Crystal record: Bi2TaPO8 (P2/c)

This crystal was derived from BiVO4 (I41/amd) by making a 2 + 2 superlattice of V and Ta (110) planes, then replacing V by P.

Method
We optimised the atoms and lattice with plane-wave r2SCAN in VASP, keeping the symmetry. We then ran the hybrid HSE06 (VASP) on the result. For comparison we relaxed it with PBEsol (VASP).

Computing times, on virtual CPUs of a shared Intel Xeon server
Method | k-points | One run
r2SCAN (VASP) | 4×4×2 | 3.1 min on 8 CPUs
PBEsol (VASP) | 4×4×2 | 2.5 min on 6 CPUs
LC-ωPBE (VASP) | 2×2×1 | 7.5 min on 8 CPUs
HSE06 (VASP) | 2×2×1 | 6.6 min on 8 CPUs
One run is the wall time to compute the 24-atom cell from scratch, at fixed geometry with those k-points, plus any analysis of its bands, orbitals and charges, which differs between methods.

Spin-orbit coupling is left out of the properties listed below, though the crystal holds Bi. The formation energy's elemental references include orthorhombic P.

Structure
The crystal is monoclinic, P2/c (No. 13), with a = 6.053 Å, b = 10.244 Å, c = 6.147 Å, β = 115.3°. Its sites are O 4g (0.061, 0.7091, 0.478), 4g (0.590, 0.2267, 0.037), 4g (0.229, 0.0313, 0.670), 4g (0.234, 0.5426, 0.318); Ta 2f (1/2, 0.1349, 3/4); P 2e (0, 0.6256, 1/4); Bi 2e (0, 0.1337, 1/4), 2f (1/2, 0.3858, 1/4).

Properties
Band gap (eV): r2SCAN gives 4.33, HSE06 gives 5.09, PBEsol gives 3.76
Formation energy (eV/atom): r2SCAN gives −2.187, PBEsol gives −2.080
Volume per atom (Å³): r2SCAN gives 14.36, PBEsol gives 14.30
Harmonic-mean electron mass (m_e): r2SCAN gives 0.807, PBEsol gives 0.763

In r2SCAN the gap is indirect; the valence edge is mainly O p. LC-ωPBE typically makes a semiconductor's gap 4.5 eV too wide. The hybrid LC-ωPBE in the program VASP disagrees on the band gap, giving 10.29 eV.

Stability
At 0 K, the machine-learned potential SevenNet-l3i5+D3(BJ) finds a vibration that is very soft or unstable.